Crystal record: Cr2CN (C2/m)

Cr2CN was modelled from CrN (Pnma) by making a 2 + 2 superlattice of N and C (100) planes.

Structure relaxed by r2SCAN in the program VASP. Also run on that structure: RPA@r2SCAN (VASP). Relaxed separately: PBEsol (VASP).

Computing times, on virtual CPUs of a shared Intel Xeon server
Method | k-points | One run
r2SCAN (VASP) | 12×7×3 | not given
PBEsol (VASP) | 12×7×3 | not given
RPA@r2SCAN (VASP) | n/a | not given
PBEsol+DMFT (w2dynamics) | 16×16×4 | 23 min on 8 CPUs
One run is the wall time to compute the 16-atom cell from scratch, at fixed geometry with those k-points, plus any analysis of its bands, orbitals and charges, which differs between methods. The RPA's time for a cell covers about twenty starts of its program, on the primitive cell and several k-meshes, which count as one run. DMFT's k-points and times are for primitive cells, which can have fewer atoms, and one run covers its bands and all the iterations of its loop.

To within 0.02 Å, the relaxed crystal has the higher symmetry P-3m1. In a test of crystals so near a higher symmetry, about one in twenty had stopped over 1 meV per atom short of its minimum. The properties listed below are for a state with no moment on Cr. The formation energy's elemental references include diamond-cubic C. The RPA's numerical error is about 5 meV per atom in a crystal with a clear gap and 15 in one without, or at times three times that, so it doesn't resolve smaller differences. Its formation energies count from magnetic elements whose own energies can be 0.1 to 0.2 eV per atom off. Optical values are for the mean permittivity over polarisations, from direct transitions, broadened by 0.1 eV or more, and lack excitons, local fields and phonons. They have a k-mesh of their own (18×10×4), which can leave them a few per cent off. Free electrons have Gaussian fillings of 0.2 eV here, and an assumed damping of 0.1 eV. In tests on known metals, the reflectance of orange or red light was typically 5 points off, but up to 30 in coloured ones such as copper and gold. In tests on known crystals, the index and extinction at 193 nm were typically 0.1 off, and at times 0.6. The density of states is a broadened average over interpolated bands, and can be 20% or more from the value at the Fermi level itself.

data_Cr2CN
_symmetry_space_group_name_H-M 'C2/m'
_symmetry_Int_Tables_number 12
_cell_length_a 4.684
_cell_length_b 2.704
_cell_length_c 10.336
_cell_angle_alpha 90
_cell_angle_beta 90
_cell_angle_gamma 90
loop_
_atom_site_label
_atom_site_fract_x
_atom_site_fract_y
_atom_site_fract_z
C1 0.6666 0 0.1259
N1 0.3332 0 0.3766
Cr1 0 0 0.2524
Cr2 0 0 0
Cr3 0 0 0.5

Property | r2SCAN | PBEsol | RPA@r2SCAN
Formation energy (eV/atom) | −0.210 | −0.434 | −0.285
Volume per atom (Å³) | 8.18 | 7.97 | n/a
Reflectance at 589 nm (%) | 64.5 | 65.1 | n/a
Refractive index at 589 nm | 3.29 | 3.41 | n/a
Extinction coefficient at 193 nm | 2.33 | 2.40 | n/a
Density of states within 0.4 eV of E_F (states/eV per atom) | 0.53 | 0.51 | n/a

It has no band gap in r2SCAN, and the states at the Fermi level are mainly Cr d. Dynamical mean-field theory (PBEsol+DMFT in w2dynamics; U = 5.7 eV and J = 0.7 eV on Cr d; a static U of 6 eV on N p) describes the paramagnet at 600 K. Such results depend on U and J, and some true Mott insulators stay metals. The paramagnet is a Fermi liquid. It has a mass enhancement of 1.4 and no large unscreened d moment.